Relaxed structures: Ti5MoRu4

Shear strain was applied to Ti5MoRu4 between [001] and [110]. The strain is the decrease of the right angle between them, in hundredths of a radian. Only the atoms relaxed in the strained cells.

Ti5MoRu4 (P4/mmm), relaxed in PBEsol:
{"group": "P4/mmm", "cell": {"a": 3.053, "c": 15.412}, "sites": [["Mo", "1d", 0.5, 0.5, 0.5], ["Ru", "2h", 0.5, 0.5, 0.0985], ["Ru", "2h", 0.5, 0.5, 0.2957], ["Ti", "1a", 0, 0, 0], ["Ti", "2g", 0, 0, 0.1986], ["Ti", "2g", 0, 0, 0.3968]]}

Ti5MoRu4 (P4/mmm), relaxed in HSE06:
{"group": "P4/mmm", "cell": {"a": 3.06, "c": 15.499}, "sites": [["Mo", "1d", 0.5, 0.5, 0.5], ["Ru", "2h", 0.5, 0.5, 0.0981], ["Ru", "2h", 0.5, 0.5, 0.2945], ["Ti", "1a", 0, 0, 0], ["Ti", "2g", 0, 0, 0.1984], ["Ti", "2g", 0, 0, 0.3961]]}

Ti5MoRu4 (P4/mmm), +1.5% shear strain between [001] and [110], relaxed in r2SCAN:
{"group": "C2/m", "cell": {"a": 4.347, "b": 4.347, "c": 15.537, "beta": 90.86}, "sites": [["Mo", "2d", 0, 0.5, 0.5], ["Ru", "4i", 0.0008, 0.5, 0.0983], ["Ru", "4i", 0.0019, 0.5, 0.2951], ["Ti", "2a", 0, 0, 0], ["Ti", "4i", 0.0017, 0, 0.1985], ["Ti", "4i", 0.0027, 0, 0.3963]]}

Ti5MoRu4 (P4/mmm), +1.5% shear strain between [001] and [110], relaxed in PBEsol:
{"group": "C2/m", "cell": {"a": 4.318, "b": 4.318, "c": 15.412, "beta": 90.86}, "sites": [["Mo", "2d", 0, 0.5, 0.5], ["Ru", "4i", 0.0005, 0.5, 0.0985], ["Ru", "4i", 0.0012, 0.5, 0.2957], ["Ti", "2a", 0, 0, 0], ["Ti", "4i", 0.0011, 0, 0.1986], ["Ti", "4i", 0.0017, 0, 0.3968]]}

Ti5MoRu4 (P4/mmm), +1.5% shear strain between [001] and [110], relaxed in HSE06:
{"group": "C2/m", "cell": {"a": 4.328, "b": 4.328, "c": 15.499, "beta": 90.86}, "sites": [["Mo", "2d", 0, 0.5, 0.5], ["Ru", "4i", 0.0016, 0.5, 0.098], ["Ru", "4i", 0.0041, 0.5, 0.2944], ["Ti", "2a", 0, 0, 0], ["Ti", "4i", 0.0033, 0, 0.1984], ["Ti", "4i", 0.0058, 0, 0.3961]]}

Ti5MoRu4 (P4/mmm), +3% shear strain between [001] and [110], relaxed in r2SCAN:
{"group": "C2/m", "cell": {"a": 4.347, "b": 4.347, "c": 15.538, "beta": 91.72}, "sites": [["Mo", "2d", 0, 0.5, 0.5], ["Ru", "4i", 0.0014, 0.5, 0.0983], ["Ru", "4i", 0.0033, 0.5, 0.2951], ["Ti", "2a", 0, 0, 0], ["Ti", "4i", 0.003, 0, 0.1985], ["Ti", "4i", 0.0048, 0, 0.3963]]}

Ti5MoRu4 (P4/mmm), +3% shear strain between [001] and [110], relaxed in PBEsol:
{"group": "C2/m", "cell": {"a": 4.318, "b": 4.318, "c": 15.413, "beta": 91.72}, "sites": [["Mo", "2d", 0, 0.5, 0.5], ["Ru", "4i", 0.001, 0.5, 0.0985], ["Ru", "4i", 0.0023, 0.5, 0.2956], ["Ti", "2a", 0, 0, 0], ["Ti", "4i", 0.002, 0, 0.1986], ["Ti", "4i", 0.0034, 0, 0.3967]]}

Ti5MoRu4 (P4/mmm), +3% shear strain between [001] and [110], relaxed in HSE06:
{"group": "C2/m", "cell": {"a": 4.329, "b": 4.328, "c": 15.501, "beta": 91.72}, "sites": [["Mo", "2d", 0, 0.5, 0.5], ["Ru", "4i", 0.0025, 0.5, 0.098], ["Ru", "4i", 0.0062, 0.5, 0.2944], ["Ti", "2a", 0, 0, 0], ["Ti", "4i", 0.0049, 0, 0.1983], ["Ti", "4i", 0.008, 0, 0.396]]}

Ti5MoRu4 (P4/mmm), +4.5% shear strain between [001] and [110], relaxed in r2SCAN:
{"group": "C2/m", "cell": {"a": 4.348, "b": 4.347, "c": 15.54, "beta": 92.58}, "sites": [["Mo", "2d", 0, 0.5, 0.5], ["Ru", "4i", 0.002, 0.5, 0.0982], ["Ru", "4i", 0.0049, 0.5, 0.295], ["Ti", "2a", 0, 0, 0], ["Ti", "4i", 0.0043, 0, 0.1984], ["Ti", "4i", 0.0068, 0, 0.3963]]}

Ti5MoRu4 (P4/mmm), +4.5% shear strain between [001] and [110], relaxed in PBEsol:
{"group": "C2/m", "cell": {"a": 4.319, "b": 4.318, "c": 15.416, "beta": 92.58}, "sites": [["Mo", "2d", 0, 0.5, 0.5], ["Ru", "4i", 0.0014, 0.5, 0.0984], ["Ru", "4i", 0.0035, 0.5, 0.2956], ["Ti", "2a", 0, 0, 0], ["Ti", "4i", 0.003, 0, 0.1986], ["Ti", "4i", 0.0051, 0, 0.3967]]}

Ti5MoRu4 (P4/mmm), +4.5% shear strain between [001] and [110], relaxed in HSE06:
{"group": "C2/m", "cell": {"a": 4.329, "b": 4.328, "c": 15.503, "beta": 92.58}, "sites": [["Mo", "2d", 0, 0.5, 0.5], ["Ru", "4i", 0.0038, 0.5, 0.098], ["Ru", "4i", 0.0097, 0.5, 0.2943], ["Ti", "2a", 0, 0, 0], ["Ti", "4i", 0.0077, 0, 0.1983], ["Ti", "4i", 0.0126, 0, 0.396]]}
